Magnetic moments of Ag2FeGaF7 (Imma)

The starting structure is that of Na2NiGaF7 (Imma), with Ni replaced by Fe, and Na replaced by Ag.

Method
VASP relaxed the atoms and the lattice in PBE+U, with PBE PAW potentials (F, Fe_pv, Ga_d, Ag), a 520 eV cutoff, Gaussian smearing of 0.05 eV, U = 5.3 eV on Fe d and 4×4×4 k-points along the computed cell's own vectors. r2SCAN was run once at that geometry, with no U, from the same starting spins. The spins are collinear and spin–orbit coupling is left out, so no moment has an orbital part. An atom's moment is the part within a sphere round it, so the atoms' moments needn't add up to the cell's. In a test, such moments on V to Ni lay typically 0.2 to 0.4 μB from measured ordered moments. In a test, a search of spin orders like the one below ended with antiparallel spins for three in four known antiferromagnets, and with parallel ones for seven in eight ferromagnets.

Computing times, on virtual CPUs of a shared Intel Xeon server
Method | k-points | Work | Runs | Total CPU time
PBE+U (VASP) | 4×4×4 | 1 cell of 22 atoms, relaxed | 8 | 48 h
r2SCAN (VASP) | 4×4×4 | 1 cell of 22 atoms, fixed geometry | 1 | 3.2 h
A total includes any relaxation, mostly from another method's geometry, and further runs for band edges, spin states, other properties or references, whose cells and meshes can differ.

The PBE+U formation energy is against the pure elements, each relaxed by the same method but with no U on Fe. It includes the fitted corrections of Wang et al. (2021) that the Materials Project uses: −0.462 eV for each F and −2.256 eV for each Fe. In a test on known compounds, such values lay typically 0.05 eV per atom from measured enthalpies, and over 0.18 in one case of ten. It doesn't show whether the crystal is stable against other compounds.

Structure
The crystal is orthorhombic (Imma). Its 22-atom cell in fractional coordinates:
a, b, c = 7.607, 7.607, 7.607 Å; α, β, γ = 121.73°, 90.96°, 117.21°
F 0.1027 0.8527 0.25
F 0.693 0.2811 0.4119
F 0.0456 0.2449 0.424
F 0.6791 0.7551 0.3006
F 0.3692 0.2811 0.0881
F 0.3209 0.6215 0.076
F 0.0456 0.6215 0.8006
F 0.6791 0.3785 0.924
F 0.8973 0.1473 0.75
F 0.9544 0.3785 0.1994
F 0.307 0.7189 0.5881
F 0.9544 0.7551 0.576
F 0.3209 0.2449 0.6994
F 0.6308 0.7189 0.9119
Fe 0 0 0.5
Fe 0 0.5 0
Ga 0 0.5 0.5
Ga 0.5 0.5 0
Ag 0.5 0 0
Ag 0 0 0
Ag 0.5 0.5 0.5
Ag 0.5 0 0.5

Spin moments in μB, in the same order of atoms:
PBE+U: 0.00 0.00 0.01 0.01 0.00 −0.01 −0.01 −0.01 0.00 −0.01 0.00 0.01 0.01 0.00 3.78 −3.78 0.00 0.00 0.00 0.00 0.00 0.00
r2SCAN: 0.00 0.00 0.02 0.02 0.00 −0.02 −0.02 −0.02 0.00 −0.02 0.00 0.02 0.02 0.00 3.76 −3.76 0.00 0.00 0.00 0.00 0.00 0.00

Results
Net spin moment of the 22-atom cell: PBE+U gives 0.00 μB, r2SCAN gives 0.00 μB
Formation energy: PBE+U gives −2.238 eV/atom
Volume: PBE+U gives 14.23 Å³ per atom

In PBE+U the state given has antiparallel spins that cancel, and a gap at the computed k-points. Its spins started with sizes of 5 μB on Fe. The crystal was first relaxed from a start with parallel spins, and one other pattern of signs was then tried at that geometry. That lay 34 meV per atom of Fe below the first state, so it was relaxed in its turn and is the one given. The first had parallel spins, with a net moment of 8.00 μB for this cell. An order that wasn't tried may lie lower. The relaxation kept the symmetry of the atoms and their starting spins. Any distortions of under 0.02 Å were then averaged out.